Hexagonal Hf4AuN2S from first principles

The starting structure is a calculated one from the Open Quantum Materials Database.

How was it computed?
We optimised the atoms and lattice with plane-wave r2SCAN, keeping the symmetry. For comparison we relaxed it with the hybrid HSE06.

Computing times, on virtual CPUs of a shared Intel Xeon server
Method | k-points | One run
r2SCAN | 14×14×3 | 2.7 min on 1 CPU
r2SCAN+SOC | 14×14×3 | 3.8 min on 2 CPUs
HISS | 11×11×3 | 82 s on 8 CPUs
HSE06 | 11×11×3 | 69 s on 8 CPUs
One run is the wall time to compute the 8-atom cell from scratch, at fixed geometry with those k-points, plus any analysis of its bands, orbitals and charges, which differs between methods.

The formation energy's elemental references include the S8 molecule. The resistivity is only the part that phonons cause in a perfect, ordered crystal, by the Boltzmann equation with harmonic phonons and no thermal expansion. In tests, half of 74 compounds measured 1.1 to 2 times r2SCAN's value, or 1.2 to 2.1 times PBEsol's, in part from their defects. A quarter measured more, carbides often several times as much, and a few about a third less than was computed. Spin-orbit coupling is left out, and can matter with Au or Hf: in tests with Ta, W, Re, Ir and Pt, leaving it out put the resistivity 4 to 36% low. The mean over directions is the inverse of the mean conductivity, and is near a polycrystal's value. HSE06 tends to make a metal's bands too wide and its moments too large, so a GGA is often nearer to measurement.

What does the calculation predict?
Formation energy (eV/atom): r2SCAN gives −1.439, HSE06 gives −1.365
Volume per atom (Å³): r2SCAN gives 15.06, HSE06 gives 15.04
Resistivity from phonons at 300 K (mean over directions), in μΩ cm: r2SCAN gives 43.3

It has no band gap in r2SCAN, and the states at the Fermi level are mainly Hf d. It has none in HISS or HSE06 either.

What is known of its stability?
At 0 K, r2SCAN finds no imaginary vibration in a supercell of 400 atoms.

Where are the atoms?
The crystal is hexagonal (P-6m2). Its primitive cell in JSON:
{"lattice_angstrom": [[3.2882, 0.0, 0.0], [-1.6441, 2.8477, 0.0], [0.0, 0.0, 12.8644]], "species": ["N", "N", "S", "Hf", "Hf", "Hf", "Hf", "Au"], "fractional": [[0.6667, 0.3333, 0.2622], [0.6667, 0.3333, 0.7378], [0.3333, 0.6667, 0.5], [0.0, 0.0, 0.3597], [0.0, 0.0, 0.6403], [0.3333, 0.6667, 0.1694], [0.3333, 0.6667, 0.8306], [0.0, 0.0, 0.0]]}